Relaxed structures: InSb3Se6

Films of InSb3Se6 with (010) faces were cut to different thicknesses. Each has the bulk's composition, and bare surfaces. Indices refer to the conventional cell of the ordered crystal (P21/m). The in-plane lattice was held at the bulk's, and all atoms relaxed.

The (010) surface of InSb3Se6 (P21/m), 4.1 Å film, relaxed in PBEsol:
20
Lattice="14.3636 -0.0824 0 -0.4928 9.3786 0 0 0 15.0461" pbc="T T F"
Se 7.359 3.484 5.876
Se 11.084 3.355 6.321
Se 9.293 6.707 6.329
Se 5.204 8.658 6.352
Sb 10.637 0.702 6.693
Sb 0.929 5.902 6.745
Se 0.77 3.184 7.119
Se 1.167 8.84 7.084
In 6.546 1.566 7.413
Sb 4.888 4.798 7.423
Sb 8.982 4.498 7.623
In 7.324 7.731 7.633
Se 13.1 6.112 7.927
Se 12.703 0.456 7.962
Sb 12.941 3.394 8.302
Sb 3.233 8.594 8.353
Se 8.667 0.638 8.695
Se 4.578 2.59 8.717
Se 2.787 5.941 8.725
Se 6.512 5.812 9.17

The (010) surface of InSb3Se6 (P21/m), 6.1 Å film, relaxed in PBEsol:
30
Lattice="14.3636 -0.0824 0 -0.4928 9.3786 0 0 0 17.0922" pbc="T T F"
Se 9.45 6.212 6.415
Se 5.454 8.923 6.454
Se 7.402 2.867 6.585
Se 11.048 3.3 6.628
Se 0.844 3.505 6.601
Sb 5.338 4.276 6.649
Sb 0.615 6.081 6.639
Se 0.454 9.134 6.564
Sb 11.232 0.798 6.657
In 7.67 7.867 6.785
Se 13.093 0.366 8.546
Se 9.225 0.453 8.546
In 6.289 1.18 8.546
Se 4.087 2.847 8.546
Sb 13.387 3.291 8.546
Sb 8.944 4.469 8.546
Se 6.377 5.883 8.546
Se 13.104 6.108 8.546
Se 2.516 6.433 8.546
Sb 1.988 9.179 8.546
In 7.67 7.867 10.307
Sb 11.232 0.798 10.435
Sb 5.338 4.276 10.443
Se 7.402 2.867 10.507
Se 11.048 3.3 10.464
Se 0.844 3.505 10.491
Sb 0.615 6.081 10.453
Se 0.454 9.134 10.528
Se 5.454 8.923 10.638
Se 9.45 6.212 10.677

The (010) surface of InSb3Se6 (P21/m), 8.2 Å film, relaxed in PBEsol:
40
Lattice="14.3636 -0.0824 0 -0.4928 9.3786 0 0 0 19.1382" pbc="T T F"
Se 5.496 8.805 5.675
Se 7.493 3.63 5.815
Se 9.613 6.679 6.297
Se 1.035 8.627 6.528
Se 11.138 3.231 6.578
Sb 0.922 5.679 6.616
Se 0.878 2.975 6.939
Sb 4.982 4.724 6.931
Sb 10.731 0.651 6.95
In 6.573 1.526 7.033
In 7.4 7.763 7.02
Sb 9.027 4.604 7.743
Sb 2.952 8.627 8.058
Se 13.278 5.926 8.214
Se 4.592 2.571 8.346
Se 2.881 5.874 8.428
Se 8.571 0.532 8.525
Sb 13.254 3.193 8.519
Se 6.482 5.959 8.654
Se 12.421 0.221 8.82
Se 1.45 9.075 10.319
Se 7.389 3.338 10.484
Sb 0.617 6.103 10.619
Se 5.299 8.764 10.613
Se 10.99 3.422 10.71
Se 9.278 6.725 10.792
Se 0.593 3.37 10.925
Sb 10.919 0.669 11.08
Sb 4.844 4.693 11.396
In 6.471 1.533 12.118
In 7.298 7.77 12.106
Sb 8.889 4.573 12.207
Se 12.993 6.321 12.199
Sb 3.14 8.645 12.188
Sb 12.949 3.617 12.522
Se 12.836 0.669 12.611
Se 2.733 6.065 12.56
Se 4.258 2.618 12.841
Se 6.378 5.666 13.324
Se 8.375 0.491 13.463
